Orthorhombic Rb2TeSe2 from first principles

The starting structure is a calculated one from the Materials Cloud three-dimensional crystals database, as copied in the data set Massive Atomic Diversity.

Method
The geometry is from r2SCAN (VASP, 450 eV cutoff) under symmetry constraints. Values from the hybrid HSE06 (VASP), PBEsol (GPAW) and the machine-learned potential PET-OMat-S follow a separate relaxation.

Computing times, on virtual CPUs of a shared AMD EPYC server
Method | k-points | One run
r2SCAN (VASP) | 4×4×3 | not given
r2SCAN (GPAW) | 4×4×3 | 3.6 min on 6 CPUs
PBEsol (GPAW) | 4×4×3 | 76 s on 2 CPUs
MS2 (GPAW) | 4×4×3 | 3 min on 4 CPUs
DSH (VASP) | 2×2×2 | not given
HSE06 (VASP) | 3×3×2 | not given
PET-OMat-S | n/a | under 1 s on 1 CPU
One run is the wall time to compute the 10-atom cell from scratch, at fixed geometry with those k-points, plus any analysis of its bands, orbitals and charges, which differs between methods. One run of DSH (VASP) leaves out the run for its permittivity. Semilocal runs correct the energies, forces and stresses of HSE06 (VASP) for a coarse k-mesh, and a single run's time leaves them out.

Spin-orbit coupling is left out of the properties listed below, though the crystal holds Te. The HSE06 k-mesh is coarse, which can put its gap about 0.05 eV off.

Structure
data_Rb2TeSe2
_symmetry_space_group_name_H-M 'Cmc21'
_symmetry_Int_Tables_number 36
_cell_length_a 8.009
_cell_length_b 11.086
_cell_length_c 8.09
_cell_angle_alpha 90
_cell_angle_beta 90
_cell_angle_gamma 90
loop_
_atom_site_label
_atom_site_fract_x
_atom_site_fract_y
_atom_site_fract_z
Se1 0.2444 0.3387 0.1646
Rb1 0 0.0769 0.0019
Rb2 0 0.6012 0.3012
Te1 0 0.2809 0.3563

Properties
Property | Method and value
Band gap (eV) | r2SCAN gives 1.02, HSE06 gives 1.56, PBEsol gives 0.67
Formation energy (eV/atom) | r2SCAN gives −0.988, HSE06 gives −0.912, PBEsol gives −0.823, PET-OMat-S gives −0.827
Volume per atom (Å³) | r2SCAN gives 35.92, HSE06 gives 36.55, PBEsol gives 33.20, PET-OMat-S gives 37.22
Bulk modulus (GPa) | r2SCAN gives 16, PBEsol gives 19, PET-OMat-S gives 14
Harmonic-mean electron mass (m_e) | PBEsol gives 0.558
Harmonic-mean hole mass (m_e) | r2SCAN gives 1.06, PBEsol gives 0.49

In r2SCAN the gap is indirect; the valence edge is mainly Se p and Te p; the conduction edge is mainly Te p and Se p.

Stability
At 0 K, PBEsol finds no imaginary vibration at the zone centre.